Computed properties of Au3Mn2 (I4/mmm)

This crystal was derived from Au3Cu2 (Immm) by replacing Cu by Mn.

How was it computed?
Our DFT code relaxed the cell in PBEsol, with our DFT code's soft PAW datasets, plane waves to 420 eV, Gaussian smearing of 0.1 eV. That geometry also served for MVS (VASP). A copy was also relaxed with the hybrid HSE12 (our DFT code) and the machine-learned potential SevenNet-0.

Computing times, on virtual CPUs of a shared AMD EPYC server
Method | k-points | One run
PBEsol (our DFT code) | 12×12×12 | 76 s on 1 CPU
MVS (VASP) | 12×12×12 | not given
r2SCAN (our DFT code) | 12×12×12 | 68 s on 2 CPUs
HSE12 (our DFT code) | 10×10×10 | 70 s on 16 CPUs
SevenNet-0 | n/a | under 1 s on 1 CPU
PBEsol+DMFT (w2dynamics) | 10×10×10 | not given
One run is the wall time to compute the 5-atom cell from scratch, at fixed geometry with those k-points, plus any analysis of its bands, orbitals and charges, which differs between methods. DMFT's k-points and times are for primitive cells, which can have fewer atoms, and one run covers its bands and all the iterations of its loop.

The formation energy's elemental references include antiferromagnetic fcc Mn. HSE12 tends to make a metal's bands too wide and its moments too large, so a GGA is often nearer to measurement. HSE12 is a refit of the screened hybrid HSE06, with more exact exchange. MVS is the meta-GGA “made very simple”, a forerunner of SCAN. The density of states is a broadened average over interpolated bands, and can be 20% or more from the value at the Fermi level itself. Bulk Au3Mn2 was computed with parallel spins. At its relaxed geometry under PBEsol, the lower of two antiparallel starts ends about 20 meV per magnetic atom lower, so the moment, gap and stability given are not the ground state's.

What does the calculation predict?
Formation energy (eV/atom): PBEsol gives 0.004, SevenNet-0 gives −0.082
Spin moment per atom (μB): PBEsol gives 1.61, HSE12 gives 1.81, MVS gives 1.73
Volume per atom (Å³): PBEsol gives 15.92, HSE12 gives 17.23, SevenNet-0 gives 16.96
Bulk modulus (GPa): PBEsol gives 146, SevenNet-0 gives 112
Density of states at E_F (states/eV per atom): PBEsol gives 0.44, HSE12 gives 0.28, MVS gives 0.31
Shear modulus (GPa): PBEsol gives 36, SevenNet-0 gives 21
Highest phonon at Γ (cm⁻¹): PBEsol gives 204, SevenNet-0 gives 176

It has no band gap in PBEsol. It has none in HSE12 either. r2SCAN in our DFT code disagrees on the formation energy, giving −0.304 eV/atom. Dynamical mean-field theory (PBEsol+DMFT in w2dynamics; U = 6 eV and J = 0.76 eV on Mn d) describes the paramagnet at 600 K. Such results depend on U and J. The paramagnet is a metal whose carriers scatter strongly off the large moments of Mn, so no mass enhancement is given. It has unscreened d moments of up to 3.8 μB.

What is known of its stability?
At 0 K, PBEsol finds no imaginary vibration at the zone centre.

Where are the atoms?
The crystal is tetragonal, I4/mmm (No. 139), with a = 3.313 Å, c = 14.498 Å. Its sites are Mn 4e (0, 0, 0.3973); Au 2a (0, 0, 0), 4e (0, 0, 0.1952).